Monoclinic RbCr2F7 from first principles

The starting structure is that of KYb2F7 (P2), with Yb replaced by Cr, and K replaced by Rb.

VASP relaxed the atoms and the lattice in PBE+U, with PBE PAW potentials (F, Cr_pv, Rb_sv), a 520 eV cutoff, Gaussian smearing of 0.05 eV, U = 3.7 eV on Cr d and 4×3×3 k-points along the computed cell's own vectors. r2SCAN was run once at that geometry, with no U, from the same starting spins. Its potential for Cr has the 3p shell in the core. The spins are collinear and spin–orbit coupling is left out, so no moment has an orbital part. An atom's moment is the part within a sphere round it, so the atoms' moments needn't add up to the cell's. In a test, such moments on V to Ni lay typically 0.2 to 0.4 μB from measured ordered moments. In a test, a search of spin orders like the one below ended with antiparallel spins for three in four known antiferromagnets, and with parallel ones for seven in eight ferromagnets.

Computing times, on virtual CPUs of a shared Intel Xeon server
Method | k-points | Work | Runs | Total CPU time
PBE+U (VASP) | 4×3×3 | 1 cell of 20 atoms, relaxed | 8 | 4.3 h
r2SCAN (VASP) | 4×3×3 | 1 cell of 20 atoms, fixed geometry | 1 | 55 min
A total includes any relaxation, mostly from another method's geometry, and further runs for band edges, spin states, other properties or references, whose cells and meshes can differ.

A machine-learned potential finds that the relaxed structure, once disturbed, distorts and gains about 24 meV per atom or more. The atoms moved far, or the cell changed much in shape, as it relaxed. So its bonds may not be those of the starting structure. The PBE+U formation energy is against the pure elements, each relaxed by the same method but with no U on Cr. It includes the fitted corrections of Wang et al. (2021) that the Materials Project uses: −0.462 eV for each F and −1.999 eV for each Cr. In a test on known compounds, such values lay typically 0.05 eV per atom from measured enthalpies, and over 0.18 in one case of ten. It doesn't show whether the crystal is stable against other compounds.

The crystal is monoclinic (P2/m). Its 20-atom cell in POSCAR format:
RbCr2F7
1.0
-6.2121 0 1.1034
-2.4518 0 -6.5217
0 -7.8403 0
F Cr Rb
14 4 2
Direct
0.2502 0.3601 0.9946
0.7498 0.6399 0.9946
0.1254 0.8344 0.9946
0.8746 0.1656 0.9946
0.8042 0.8997 0.7446
0.1958 0.1003 0.7446
0.5 0 0.9946
0.2502 0.3601 0.4946
0.7498 0.6399 0.4946
0.1254 0.8344 0.4946
0.8746 0.1656 0.4946
0.8042 0.8997 0.2446
0.1958 0.1003 0.2446
0.5 0 0.4946
0.8075 0.894 0.9946
0.1925 0.106 0.9946
0.8075 0.894 0.4946
0.1925 0.106 0.4946
0.5 0.5 0.7446
0.5 0.5 0.2446

Spin moments in μB, in the same order of atoms:
PBE+U: −0.01 0.01 0.00 0.00 0.00 0.00 0.00 0.01 −0.01 0.00 0.00 0.00 0.00 0.00 2.90 −2.90 −2.90 2.90 0.00 0.00
r2SCAN: −0.03 0.03 0.00 0.00 0.00 0.00 0.00 0.03 −0.03 0.00 0.00 0.00 0.00 0.00 2.84 −2.84 −2.84 2.84 0.00 0.00

Property | Method and value
Net spin moment of the 20-atom cell | PBE+U gives 0.00 μB, r2SCAN gives 0.00 μB
Formation energy | PBE+U gives −3.062 eV/atom
Volume | PBE+U gives 16.94 Å³ per atom

In PBE+U the state given has antiparallel spins that cancel, and a gap at the computed k-points. Its spins started with sizes of 4 μB on Cr. The cell was doubled to hold this order. The crystal was first relaxed from a start with parallel spins, and two other patterns of signs were then tried at that geometry. The lower lay 18 meV per atom of Cr below the first state, so it was relaxed in its turn and is the one given. The first had parallel spins, with a net moment of 12.00 μB for this cell. An order that wasn't tried may lie lower. The relaxation kept the symmetry of the atoms and their starting spins. Any distortions of under 0.02 Å were then averaged out. The crystal started in the space group P2 and ended in P2/m. That change may belong to this one state at 0 K, and need not be seen in a sample.